Crystal record: SnGe5SeTe5 (Pm)

The starting structure is that of GeTe (Fm-3m), with 1/6 of the Te replaced by Se and 1/6 of the Ge replaced by Sn in one ordered arrangement.

Structure relaxed by r2SCAN in the program VASP. Also run on that structure: SCAN+rVV10 (VASP). Relaxed separately: PBEsol (VASP) and the machine-learned potential PET-OMat-S.

Computing times, on virtual CPUs of a shared Intel Xeon server
Method | k-points | One run
r2SCAN (VASP) | 5×8×3 | not given
r2SCAN (GPAW) | 5×8×3 | 7.1 min on 6 CPUs
PBEsol (VASP) | 5×8×3 | not given
SCAN+rVV10 (VASP) | 5×8×3 | not given
HSE06 (VASP) | 3×5×2 | not given
G0W0@r2SCAN (VASP) | 2×4×2 | not given
PET-OMat-S | n/a | under 1 s on 1 CPU
One run is the wall time to compute the 12-atom cell from scratch, at fixed geometry with those k-points, plus any analysis of its bands, orbitals and charges, which differs between methods.

Spin-orbit coupling is left out of the properties listed below, though the crystal holds Te. SCAN+rVV10 is the meta-GGA SCAN with nonlocal correlation for dispersion forces. SCAN+rVV10 typically makes a semiconductor's gap 0.8 eV too narrow.

The crystal is monoclinic (Pm). Its primitive cell in extended XYZ format, in Å:
12
Lattice="7.7674 0 0.1851 0 4.1927 0 0.2606 0 10.3714" pbc="T T T"
Ge 7.742 0 10.396
Ge 5.223 0 6.986
Ge 2.447 0 3.387
Ge 4.032 2.096 10.453
Ge 6.38 2.096 3.535
Se 6.883 2.096 8.982
Sn 1.27 2.096 6.994
Te 3.074 0 8.822
Te 0.231 0 5.122
Te 5.384 0 1.901
Te 4.244 2.096 5.372
Te 1.519 2.096 1.76

Sn has 1 Se at 2.81 and 5 Te at 3.00 to 3.39 Å.

At 0 K, PET-OMat-S finds no imaginary vibration in a supercell of 24 atoms.

Band gap (eV): r2SCAN gives 0.56, PBEsol gives 0.26, SCAN+rVV10 gives 0.47
Formation energy (eV/atom): r2SCAN gives −0.082, PBEsol gives −0.138, PET-OMat-S gives −0.147
Volume per atom (Å³): r2SCAN gives 28.13, PBEsol gives 26.32, PET-OMat-S gives 28.54
Bulk modulus (GPa): PET-OMat-S gives 31

In r2SCAN the gap is nearly direct; the conduction edge is mainly Ge p and Sn p.